Relaxed structures: InSeO3H

In InSeO3H, every Se atom was replaced by S or Te. Each began in the structure of InSeO3H, and the atoms and the lattice relaxed within its symmetry.

InSeO3H (P-1), relaxed in r2SCAN (VASP):
{"group": "P-1", "cell": {"a": 3.791, "b": 6.603, "c": 6.646, "alpha": 79.63, "beta": 89.34, "gamma": 79.95}, "sites": [["H", "2i", 0.4485, 0.225, 0.821], ["In", "2i", 0.0408, 0.7537, 0.1739], ["O", "2i", 0.0371, 0.8924, 0.8431], ["O", "2i", 0.1175, 0.7253, 0.5046], ["O", "2i", 0.2445, 0.4336, 0.1729], ["Se", "2i", 0.2095, 0.2076, 0.3294]]}

InSO3H (P-1), relaxed in PBEsol (GPAW):
{"group": "P-1", "cell": {"a": 3.811, "b": 6.372, "c": 6.471, "alpha": 80.18, "beta": 89.29, "gamma": 80.23}, "sites": [["H", "2i", 0.4721, 0.2262, 0.8125], ["In", "2i", 0.0062, 0.7547, 0.1865], ["O", "2i", 0.0303, 0.8828, 0.8439], ["O", "2i", 0.103, 0.7216, 0.523], ["O", "2i", 0.2447, 0.4267, 0.1819], ["S", "2i", 0.1848, 0.2151, 0.3197]]}

InTeO3H (P-1), relaxed in PBEsol (GPAW):
{"group": "P-1", "cell": {"a": 3.827, "b": 6.741, "c": 6.91, "alpha": 78.72, "beta": 89.27, "gamma": 79.69}, "sites": [["H", "2i", 0.4541, 0.2089, 0.8211], ["In", "2i", 0.031, 0.7661, 0.1751], ["O", "2i", 0.0459, 0.8852, 0.8546], ["O", "2i", 0.1182, 0.7481, 0.4899], ["O", "2i", 0.2418, 0.4581, 0.1776], ["Te", "2i", 0.2464, 0.2012, 0.3293]]}

InSO3H (P-1), held on the lattice of InSeO3H, relaxed in r2SCAN (VASP):
{"group": "P-1", "cell": {"a": 3.792, "b": 6.601, "c": 6.649, "alpha": 79.6, "beta": 89.35, "gamma": 80.01}, "sites": [["H", "2i", 0.4491, 0.2265, 0.8114], ["In", "2i", 0.044, 0.763, 0.1902], ["O", "2i", 0.0237, 0.8775, 0.8467], ["O", "2i", 0.1008, 0.7351, 0.5241], ["O", "2i", 0.2125, 0.4327, 0.1891], ["S", "2i", 0.1787, 0.2217, 0.315]]}

InSO3H (P-1), held on the lattice of InSeO3H, relaxed in PBEsol (GPAW):
{"group": "P-1", "cell": {"a": 3.801, "b": 6.548, "c": 6.661, "alpha": 79.11, "beta": 89.37, "gamma": 80.3}, "sites": [["H", "2i", 0.4593, 0.2252, 0.8099], ["In", "2i", 0.0282, 0.7644, 0.1918], ["O", "2i", 0.0276, 0.8769, 0.8483], ["O", "2i", 0.104, 0.7357, 0.5243], ["O", "2i", 0.2198, 0.4356, 0.1882], ["S", "2i", 0.18, 0.2207, 0.3153]]}
